Crystal record: AsTaF8 (Cmmm)

This crystal was built from SbTaF8 (C2/m; itself made from VF4 by substitution) by replacing Sb by As.

How was it computed?
The geometry is from PBE+D3(BJ) (VASP, 520 eV cutoff) under symmetry constraints. Single-point runs followed with the hybrid HSE06@PBE (GPAW). Values from the machine-learned potential PET-MAD-S 1.6+D3(BJ) follow a separate relaxation.

Computing times, on virtual CPUs of a shared server
Method | k-points | One run
PBE+D3(BJ) (VASP) | 6×6×4 | not given
HSE06@PBE (GPAW) | 4×4×2 | 4 min on 2 CPUs
PET-MAD-S 1.6+D3(BJ) | n/a | under 1 s on 1 CPU
One run is the wall time to compute the 10-atom cell from scratch, at fixed geometry with those k-points, plus any analysis of its bands, orbitals and charges, which differs between methods.

A machine-learned potential finds that this structure, once disturbed, distorts and gains at least 185 meV per atom.

Where are the atoms?
The crystal is orthorhombic (Cmmm). Its primitive cell in fractional coordinates:
a, b, c = 4.78, 4.78, 6.821 Å; α, β, γ = 90°, 90°, 102.64°
F 0.7466 0.2534 0
F 0.2151 0.2151 0.2161
F 0.7849 0.7849 0.2161
F 0.2534 0.7466 0
F 0.7521 0.2479 0.5
F 0.2151 0.2151 0.7839
F 0.7849 0.7849 0.7839
F 0.2479 0.7521 0.5
As 0 0 0.5
Ta 0 0 0

What does the calculation predict?
Property | Method and value
Band gap (eV) | PBE+D3(BJ) gives 2.75, HSE06@PBE gives 4.27
Formation energy (eV/atom) | PBE+D3(BJ) gives −2.547, PET-MAD-S 1.6+D3(BJ) gives −2.750
Volume per atom (Å³) | PBE+D3(BJ) gives 15.21, PET-MAD-S 1.6+D3(BJ) gives 14.06
Bulk modulus (GPa) | PET-MAD-S 1.6+D3(BJ) gives 20

In PBE+D3(BJ) the gap is nearly direct; the valence edge is mainly F p and As s.

What is known of its stability?
At 0 K, PET-MAD-S 1.6+D3(BJ) finds it unstable, with imaginary vibration at the zone centre (down to 207i cm⁻¹).